In2Mn5C3 (R-3m)

The starting structure is that of Ti5Al2C3 (R-3m), with Ti replaced by Mn, and Al replaced by In.

VASP relaxed the atoms and the lattice in PBE, with PBE PAW potentials (C, Mn_pv, In_d), a 520 eV cutoff, Gaussian smearing of 0.1 eV and 10×10×10 k-points along the computed cell's own vectors. The spins are collinear and spin–orbit coupling is left out, so no moment has an orbital part. An atom's moment is the part within a sphere round it, so the atoms' moments needn't add up to the cell's. In a test, such moments on V to Ni lay typically 0.2 to 0.4 μB from measured ordered moments. In a test, a search of spin orders like the one below ended with antiparallel spins for three in four known antiferromagnets, and with parallel ones for seven in eight ferromagnets.

Computing times, on virtual CPUs of a shared Intel Xeon server
Method | k-points | Work | Runs | Total CPU time
PBE (VASP) | 10×10×10 | 1 cell of 20 atoms, relaxed | 10 | 31 h
A total includes any relaxation, mostly from another method's geometry, and further runs for band edges, spin states, other properties or references, whose cells and meshes can differ.

The PBE formation energy is against the pure elements, each relaxed by the same method, and has no fitted corrections. In a test on known compounds, such values lay typically 0.05 eV per atom from measured enthalpies, and over 0.18 in one case of ten.

The crystal is trigonal (R-3m). Its 20-atom cell in POSCAR format:
In2Mn5C3
1.0
-1.4993 2.5969 0
1.4993 2.5969 0
0 -1.7313 -30.6031
C Mn In
6 10 4
Direct
0.0701 0.0701 0.2104
0.4299 0.4299 0.2896
0 0 0
0.5701 0.5701 0.7104
0.9299 0.9299 0.7896
0.5 0.5 0.5
0.75 0.75 0.25
0.106 0.106 0.3181
0.156 0.156 0.4679
0.344 0.344 0.0321
0.394 0.394 0.1819
0.25 0.25 0.75
0.606 0.606 0.8181
0.656 0.656 0.9679
0.844 0.844 0.5321
0.894 0.894 0.6819
0.7023 0.7023 0.1069
0.7977 0.7977 0.3931
0.2023 0.2023 0.6069
0.2977 0.2977 0.8931

Spin moments in μB, in the same order of atoms:
PBE: −0.14 −0.15 0.17 0.14 0.15 −0.17 2.22 2.00 2.37 −2.31 1.92 −2.22 −2.00 −2.37 2.31 −1.92 0.01 −0.05 −0.01 0.05

Net spin moment of the 20-atom cell: PBE gives 0.00 μB
Formation energy: PBE gives 0.044 eV/atom
Volume: PBE gives 11.92 Å³ per atom

In PBE the state given has antiparallel spins that cancel, and no gap or one of under 0.1 eV. Its spins started with sizes of 4 μB on Mn. The cell was doubled to hold this order. The crystal was first relaxed from a start with parallel spins, and two other patterns of signs were then tried at that geometry. The lower lay 14 meV per atom of Mn below the first state, so it was relaxed in its turn and is the one given. The first had parallel spins, with a net moment of 20.52 μB for this cell. An order that wasn't tried may lie lower. The relaxation kept the symmetry of the atoms and their starting spins. Any distortions of under 0.02 Å were then averaged out.

As the formation energy is positive, the crystal is unstable against its elements in this method.